Relaxed structures: PdRu3

Films of PdRu3 with (111) faces were cut to different thicknesses. Each has the bulk's composition, and bare surfaces. The in-plane lattice was held at the bulk's, and all atoms relaxed.

The (111) surface of PdRu3 (Pm-3m), 4.4 Å film, relaxed in PBEsol:
8
Lattice="5.3577 0 0 -2.6789 4.6399 0 0 0 15.1867" pbc="T T F"
Pd 2.679 1.547 6.469
Ru 0 1.481 6.581
Ru -1.396 3.899 6.581
Ru 1.396 3.899 6.581
Ru 1.283 0.741 8.605
Ru 4.075 0.741 8.605
Ru 2.679 3.159 8.605
Pd 0 3.093 8.717

The (111) surface of PdRu3 (Pm-3m), 8.7 Å film, relaxed in PBEsol:
16
Lattice="5.3577 0 0 -2.6789 4.6399 0 0 0 19.56" pbc="T T F"
Pd 2.679 1.547 6.479
Ru 0 1.49 6.574
Ru -1.388 3.895 6.574
Ru 1.388 3.895 6.574
Ru 1.342 0.775 8.636
Ru 4.016 0.775 8.636
Ru 2.679 3.09 8.636
Pd 0 3.093 8.746
Pd 0 0 10.814
Ru 2.679 0.003 10.923
Ru 1.342 2.319 10.923
Ru 4.016 2.319 10.923
Ru 0 1.603 12.986
Ru -1.291 3.838 12.986
Ru 1.291 3.838 12.986
Pd 2.679 1.547 13.081

The (111) surface of PdRu3 (Pm-3m), 13.1 Å film, relaxed in PBEsol:
24
Lattice="5.3577 0 0 -2.6789 4.6399 0 0 0 23.9333" pbc="T T F"
Pd 2.679 1.547 6.506
Ru 0 1.482 6.568
Ru -1.396 3.899 6.568
Ru 1.396 3.899 6.568
Ru 1.331 0.768 8.661
Ru 4.027 0.768 8.661
Pd 0 3.093 8.713
Ru 2.679 3.103 8.661
Pd 0 0 10.86
Ru 2.679 0.016 10.873
Ru 1.353 2.312 10.873
Ru 4.004 2.312 10.873
Ru 0 1.531 13.06
Pd 2.679 1.547 13.073
Ru -1.353 3.875 13.06
Ru 1.353 3.875 13.06
Pd 0 3.093 15.22
Ru 1.348 0.778 15.273
Ru 4.01 0.778 15.273
Ru 2.679 3.084 15.273
Pd 0 0 17.427
Ru 2.679 0.065 17.365
Ru 1.396 2.288 17.365
Ru 3.962 2.288 17.365

The (111) surface of PdRu3 (Pm-3m), 17.5 Å film, relaxed in PBEsol:
32
Lattice="5.3577 0 0 -2.6789 4.6399 0 0 0 28.3066" pbc="T T F"
Pd 2.679 1.547 6.5
Ru 0 1.481 6.571
Ru -1.396 3.899 6.571
Ru 1.396 3.899 6.571
Ru 1.331 0.768 8.658
Ru 4.027 0.768 8.658
Pd 0 3.093 8.717
Ru 2.679 3.103 8.658
Pd 0 0 10.854
Ru 2.679 0.007 10.876
Ru 1.345 2.317 10.876
Ru 4.012 2.317 10.876
Ru 0 1.535 13.065
Pd 2.679 1.547 13.053
Ru -1.35 3.872 13.065
Ru 1.35 3.872 13.065
Ru 1.329 0.767 15.242
Ru 4.028 0.767 15.242
Ru 2.679 3.105 15.242
Pd 0 3.093 15.254
Ru -1.334 2.323 17.431
Ru 1.334 2.323 17.431
Ru 0 4.633 17.431
Pd 0 0 17.452
Ru 0 1.536 19.649
Pd 2.679 1.547 19.59
Ru -1.348 3.872 19.649
Ru 1.348 3.872 19.649
Ru 1.283 0.741 21.736
Ru 4.075 0.741 21.736
Ru 2.679 3.159 21.736
Pd 0 3.093 21.807
